Monoclinic Cd5ZnTe4Se2 from first principles

Cd5ZnTe4Se2 was modelled from Cd5ZnS4Se2 (Cm; itself made from CdS by substitution) by replacing S by Te.

We optimised the atoms and lattice with plane-wave HSE06 in our DFT code, keeping the symmetry. We then ran the hybrid HISS+SOC (our DFT code) on the result. For comparison we relaxed it with r2SCAN (our DFT code).

Computing times, on virtual CPUs of a shared Intel Xeon server
Method | k-points | One run
HSE06 (our DFT code) | 6×4×6 | 5.3 min on 12 CPUs
r2SCAN (our DFT code) | 6×4×6 | 3.4 min on 8 CPUs
r2SCAN+SOC (our DFT code) | 6×4×6 | 9.5 min on 6 CPUs
mBEEF (VASP) | 6×4×6 | not given
HISS+SOC (our DFT code) | 4×2×4 | 17 min on 12 CPUs
One run is the wall time to compute the 12-atom cell from scratch, at fixed geometry with those k-points, plus any analysis of its bands, orbitals and charges, which differs between methods.

HISS is a doubly range-separated hybrid on PBE, with exact exchange only at middle range.

Property | Method and value
Band gap (eV) | HSE06 gives 1.36, r2SCAN gives 1.00, HISS+SOC gives 1.49
Formation energy (eV/atom) | HSE06 gives −0.646, r2SCAN gives −0.619
Volume per atom (Å³) | HSE06 gives 32.06, r2SCAN gives 31.88
Harmonic-mean electron mass (m_e) | r2SCAN gives 0.097

In HSE06 the gap is direct. Local-orbital LDA in the program CP2K disagrees on the band gap, giving 0.31 eV. PBEsol in our DFT code disagrees on the band gap, giving 0.48 eV.

At 0 K, PBEsol in our DFT code finds no imaginary vibration at the zone centre.

{"space_group": "Cm (No. 8)", "abc_angstrom": [23.372, 4.488, 7.334], "angles": [90, 90.02, 90], "sites": [["Te", "2a", 0.5536, 0, 0.1209], ["Te", "2a", 0.4393, 0, 0.6155], ["Te", "2a", 0.2226, 0, 0.1238], ["Te", "2a", 0.7836, 0, 0.6228], ["Zn", "2a", 0.8892, 0, 0.4829], ["Se", "2a", 0.1105, 0, 0.6176], ["Se", "2a", 0.8906, 0, 0.1427], ["Cd", "2a", 0.5568, 0, 0.5082], ["Cd", "2a", 0.4383, 0, 0.0064], ["Cd", "2a", 0.2196, 0, 0.5088], ["Cd", "2a", 0.1108, 0, 0.9794], ["Cd", "2a", 0.785, 0, 0.009]]}